Relaxed structures: HgCdSSe

In HgCdSSe, every Hg atom was replaced by Mg or Pb. Each began in the structure of HgCdSSe, and the atoms and the lattice relaxed within its symmetry.

HgCdSSe (P63mc), relaxed in AM05 (VASP):
{"group": "P6_3mc", "cell": {"a": 4.251, "c": 13.869}, "sites": [["Cd", "2a", 0, 0, 0.0047], ["Hg", "2b", "1/3", "2/3", 0.245], ["S", "2a", 0, 0, 0.1876], ["Se", "2b", "1/3", "2/3", 0.4376]]}

HgCdSSe (P63mc), relaxed in BEEF-vdW (VASP):
{"group": "P6_3mc", "cell": {"a": 4.36, "c": 14.21}, "sites": [["Cd", "2a", 0, 0, 0.0046], ["Hg", "2b", "1/3", "2/3", 0.2455], ["S", "2a", 0, 0, 0.1867], ["Se", "2b", "1/3", "2/3", 0.4383]]}

HgCdSSe (P63mc), relaxed in SCAN (VASP):
{"group": "P6_3mc", "cell": {"a": 4.255, "c": 13.861}, "sites": [["Cd", "2a", 0, 0, 0.0042], ["Hg", "2b", "1/3", "2/3", 0.2454], ["S", "2a", 0, 0, 0.1879], ["Se", "2b", "1/3", "2/3", 0.4376]]}

HgCdSSe (P63mc), relaxed in HISS (our DFT code):
{"group": "P6_3mc", "cell": {"a": 4.239, "c": 13.826}, "sites": [["Cd", "2a", 0, 0, 0.0045], ["Hg", "2b", "1/3", "2/3", 0.2453], ["S", "2a", 0, 0, 0.1879], ["Se", "2b", "1/3", "2/3", 0.4372]]}

HgCdSSe (P63mc), relaxed in LDA (CP2K):
{"group": "P6_3mc", "cell": {"a": 4.197, "c": 13.707}, "sites": [["Cd", "2a", 0, 0, 0.0048], ["Hg", "2b", "1/3", "2/3", 0.2448], ["S", "2a", 0, 0, 0.1882], ["Se", "2b", "1/3", "2/3", 0.4372]]}

MgCdSSe (P63mc), relaxed in PBEsol (our DFT code):
{"group": "P6_3mc", "cell": {"a": 4.15, "c": 13.583}, "sites": [["Cd", "2a", 0, 0, 0.0069], ["Mg", "2b", "1/3", "2/3", 0.2428], ["S", "2a", 0, 0, 0.1926], ["Se", "2b", "1/3", "2/3", 0.4326]]}

MgCdSSe (P63mc), relaxed in r2SCAN (our DFT code):
{"group": "P6_3mc", "cell": {"a": 4.166, "c": 13.695}, "sites": [["Cd", "2a", 0, 0, 0.007], ["Mg", "2b", "1/3", "2/3", 0.2434], ["S", "2a", 0, 0, 0.1929], ["Se", "2b", "1/3", "2/3", 0.4317]]}

MgCdSSe (P63mc), relaxed in AM05 (VASP):
{"group": "P6_3mc", "cell": {"a": 4.166, "c": 13.634}, "sites": [["Cd", "2a", 0, 0, 0.0068], ["Mg", "2b", "1/3", "2/3", 0.2429], ["S", "2a", 0, 0, 0.1927], ["Se", "2b", "1/3", "2/3", 0.4326]]}

MgCdSSe (P63mc), relaxed in BEEF-vdW (VASP):
{"group": "P6_3mc", "cell": {"a": 4.214, "c": 13.898}, "sites": [["Cd", "2a", 0, 0, 0.0075], ["Mg", "2b", "1/3", "2/3", 0.2429], ["S", "2a", 0, 0, 0.1939], ["Se", "2b", "1/3", "2/3", 0.4306]]}

MgCdSSe (P63mc), relaxed in SCAN (VASP):
{"group": "P6_3mc", "cell": {"a": 4.148, "c": 13.669}, "sites": [["Cd", "2a", 0, 0, 0.0079], ["Mg", "2b", "1/3", "2/3", 0.2429], ["S", "2a", 0, 0, 0.1931], ["Se", "2b", "1/3", "2/3", 0.4311]]}

MgCdSSe (P63mc), relaxed in HISS (our DFT code):
{"group": "P6_3mc", "cell": {"a": 4.157, "c": 13.633}, "sites": [["Cd", "2a", 0, 0, 0.0066], ["Mg", "2b", "1/3", "2/3", 0.2435], ["S", "2a", 0, 0, 0.1925], ["Se", "2b", "1/3", "2/3", 0.4324]]}

MgCdSSe (P63mc), relaxed in LDA (CP2K):
{"group": "P6_3mc", "cell": {"a": 4.138, "c": 13.516}, "sites": [["Cd", "2a", 0, 0, 0.0061], ["Mg", "2b", "1/3", "2/3", 0.2436], ["S", "2a", 0, 0, 0.192], ["Se", "2b", "1/3", "2/3", 0.4334]]}

PbCdSSe (P63mc), unstable to distortion according to a learned potential, relaxed in HSE06 (our DFT code):
{"group": "P6_3mc", "cell": {"a": 4.377, "c": 15.591}, "sites": [["Cd", "2a", 0, 0, 0.0049], ["Pb", "2b", "1/3", "2/3", 0.2479], ["S", "2a", 0, 0, 0.1715], ["Se", "2b", "1/3", "2/3", 0.4507]]}

PbCdSSe (P63mc), unstable to distortion according to a learned potential, relaxed in PBEsol (our DFT code):
{"group": "P6_3mc", "cell": {"a": 4.331, "c": 15.407}, "sites": [["Cd", "2a", 0, 0, 0.0051], ["Pb", "2b", "1/3", "2/3", 0.2489], ["S", "2a", 0, 0, 0.1708], ["Se", "2b", "1/3", "2/3", 0.4502]]}

PbCdSSe (P63mc), unstable to distortion according to a learned potential, relaxed in r2SCAN (our DFT code):
{"group": "P6_3mc", "cell": {"a": 4.352, "c": 15.658}, "sites": [["Cd", "2a", 0, 0, 0.0052], ["Pb", "2b", "1/3", "2/3", 0.2487], ["S", "2a", 0, 0, 0.1706], ["Se", "2b", "1/3", "2/3", 0.4506]]}

PbCdSSe (P63mc), unstable to distortion according to a learned potential, relaxed in AM05 (VASP):
{"group": "P6_3mc", "cell": {"a": 4.365, "c": 15.41}, "sites": [["Cd", "2a", 0, 0, 0.0049], ["Pb", "2b", "1/3", "2/3", 0.2484], ["S", "2a", 0, 0, 0.1715], ["Se", "2b", "1/3", "2/3", 0.4501]]}

PbCdSSe (P63mc), unstable to distortion according to a learned potential, relaxed in BEEF-vdW (VASP):
{"group": "P6_3mc", "cell": {"a": 4.456, "c": 15.749}, "sites": [["Cd", "2a", 0, 0, 0.0051], ["Pb", "2b", "1/3", "2/3", 0.2479], ["S", "2a", 0, 0, 0.1723], ["Se", "2b", "1/3", "2/3", 0.4497]]}

PbCdSSe (P63mc), unstable to distortion according to a learned potential, relaxed in SCAN (VASP):
{"group": "P6_3mc", "cell": {"a": 4.341, "c": 15.596}, "sites": [["Cd", "2a", 0, 0, 0.0051], ["Pb", "2b", "1/3", "2/3", 0.2488], ["S", "2a", 0, 0, 0.1706], ["Se", "2b", "1/3", "2/3", 0.4505]]}

PbCdSSe (P63mc), unstable to distortion according to a learned potential, relaxed in HISS (our DFT code):
{"group": "P6_3mc", "cell": {"a": 4.339, "c": 15.615}, "sites": [["Cd", "2a", 0, 0, 0.0051], ["Pb", "2b", "1/3", "2/3", 0.2479], ["S", "2a", 0, 0, 0.1709], ["Se", "2b", "1/3", "2/3", 0.4512]]}

PbCdSSe (P63mc), unstable to distortion according to a learned potential, relaxed in LDA (CP2K):
{"group": "P6_3mc", "cell": {"a": 4.274, "c": 15.302}, "sites": [["Cd", "2a", 0, 0, 0.0054], ["Pb", "2b", "1/3", "2/3", 0.2491], ["S", "2a", 0, 0, 0.1716], ["Se", "2b", "1/3", "2/3", 0.4489]]}

PbCdSSe (P63mc), held on the lattice of HgCdSSe, relaxed in HSE06 (our DFT code):
{"group": "P6_3mc", "cell": {"a": 4.268, "c": 13.917}, "sites": [["Cd", "2a", 0, 0, 0.4992], ["Pb", "2b", "1/3", "2/3", 0.2478], ["S", "2a", 0, 0, 0.1746], ["Se", "2b", "1/3", "2/3", 0.4533]]}

PbCdSSe (P63mc), held on the lattice of HgCdSSe, relaxed in PBEsol (our DFT code):
{"group": "P6_3mc", "cell": {"a": 4.23, "c": 13.791}, "sites": [["Cd", "2a", 0, 0, 0.4989], ["Pb", "2b", "1/3", "2/3", 0.2484], ["S", "2a", 0, 0, 0.1741], ["Se", "2b", "1/3", "2/3", 0.4536]]}

PbCdSSe (P63mc), held on the lattice of HgCdSSe, relaxed in r2SCAN (our DFT code):
{"group": "P6_3mc", "cell": {"a": 4.269, "c": 13.897}, "sites": [["Cd", "2a", 0, 0, 0.4986], ["Pb", "2b", "1/3", "2/3", 0.2482], ["S", "2a", 0, 0, 0.1743], ["Se", "2b", "1/3", "2/3", 0.454]]}

PbCdSSe (P63mc), held on the lattice of HgCdSSe, relaxed in AM05 (VASP):
{"group": "P6_3mc", "cell": {"a": 4.251, "c": 13.868}, "sites": [["Cd", "2a", 0, 0, 0.4992], ["Pb", "2b", "1/3", "2/3", 0.2484], ["S", "2a", 0, 0, 0.1742], ["Se", "2b", "1/3", "2/3", 0.4533]]}

PbCdSSe (P63mc), held on the lattice of HgCdSSe, relaxed in BEEF-vdW (VASP):
{"group": "P6_3mc", "cell": {"a": 4.36, "c": 14.209}, "sites": [["Cd", "2a", 0, 0, 0.0002], ["Pb", "2b", "1/3", "2/3", 0.2473], ["S", "2a", 0, 0, 0.1753], ["Se", "2b", "1/3", "2/3", 0.4521]]}

PbCdSSe (P63mc), held on the lattice of HgCdSSe, relaxed in SCAN (VASP):
{"group": "P6_3mc", "cell": {"a": 4.254, "c": 13.866}, "sites": [["Cd", "2a", 0, 0, 0.4985], ["Pb", "2b", "1/3", "2/3", 0.2484], ["S", "2a", 0, 0, 0.1745], ["Se", "2b", "1/3", "2/3", 0.4536]]}

PbCdSSe (P63mc), held on the lattice of HgCdSSe, relaxed in HISS (our DFT code):
{"group": "P6_3mc", "cell": {"a": 4.239, "c": 13.83}, "sites": [["Cd", "2a", 0, 0, 0.4989], ["Pb", "2b", "1/3", "2/3", 0.2479], ["S", "2a", 0, 0, 0.1744], ["Se", "2b", "1/3", "2/3", 0.4538]]}

PbCdSSe (P63mc), held on the lattice of HgCdSSe, relaxed in LDA (CP2K):
{"group": "P6_3mc", "cell": {"a": 4.197, "c": 13.707}, "sites": [["Cd", "2a", 0, 0, 0.0002], ["Pb", "2b", "1/3", "2/3", 0.2476], ["S", "2a", 0, 0, 0.1762], ["Se", "2b", "1/3", "2/3", 0.451]]}
